Computed properties of Sc4Ga2Ge3O15 (Cc)

Sc4Ga2Ge3O15 was built from Sc2GeO5 (C2/c) by replacing 33.3% of the Sc by Ga in an ordered pattern.

r2SCAN: meta-GGA DFT (our DFT code), gave the structure
HSE06: hybrid DFT (VASP), at the r2SCAN geometry

Computing times, on virtual CPUs of a shared Intel Xeon server
Method | k-points | One run
r2SCAN (our DFT code) | 3×3×2 | 3 min on 2 CPUs
OFR2 (VASP) | 3×3×2 | not given
r2SCAN+rVV10 (our DFT code) | 3×3×2 | 2 min on 16 CPUs
r2SCANh (VASP) | 2×2×1 | not given
HSE06 (VASP) | 2×2×1 | not given
One run is the wall time to compute the 48-atom cell from scratch, at fixed geometry with those k-points, plus any analysis of its bands, orbitals and charges, which differs between methods.

Monoclinic, Cc (No. 9), with a = 10.780 Å, b = 10.257 Å, c = 10.551 Å, β = 93.2°
O 4a (0.3032, 0.1739, 0.0990), 4a (0.1921, 0.6790, 0.4004), 4a (0.3266, 0.4517, 0.1152), 4a (0.1712, 0.0347, 0.8801), 4a (0.3432, 0.4539, 0.3870), 4a (0.1484, 0.0484, 0.6040), 4a (0.3335, 0.1918, 0.4298), 4a (0.1662, 0.7021, 0.0728), 4a (0.1367, 0.2580, 0.2871), 4a (0.3624, 0.2295, 0.7250), 4a (0.0307, 0.1969, 0.0386), 4a (0.4723, 0.6942, 0.4527), 4a (0.4997, 0.2290, 0.2553), 4a (0.0213, 0.4441, 0.1127), 4a (0.4929, 0.0389, 0.8858)
Ga 4a (0.1558, 0.1512, 0.4418), 4a (0.0093, 0.6427, 0.4308)
Sc 4a (0.3457, 0.6494, 0.0641), 4a (0.4904, 0.1349, 0.0707), 4a (0.3227, 0.3088, 0.2568), 4a (0.1741, 0.1834, 0.7446)
Ge 4a (0.0031, 0.3553, 0.2539), 4a (0.1660, 0.1050, 0.0349), 4a (0.3326, 0.6080, 0.4570)

At 0 K, PBEsol in our DFT code finds no imaginary vibration at the zone centre. Its r2SCAN energy of mixing from Sc2GeO5 and Ga2GeO5 in the C2/c structure is +16 meV/atom.

Property | Method and value
Band gap (eV) | r2SCAN gives 4.36, HSE06 gives 5.54
Formation energy (eV/atom) | r2SCAN gives −2.716
Volume per atom (Å³) | r2SCAN gives 12.13
Bulk modulus (GPa) | r2SCAN gives 158

In r2SCAN the gap is nearly direct; the valence edge is mainly O p.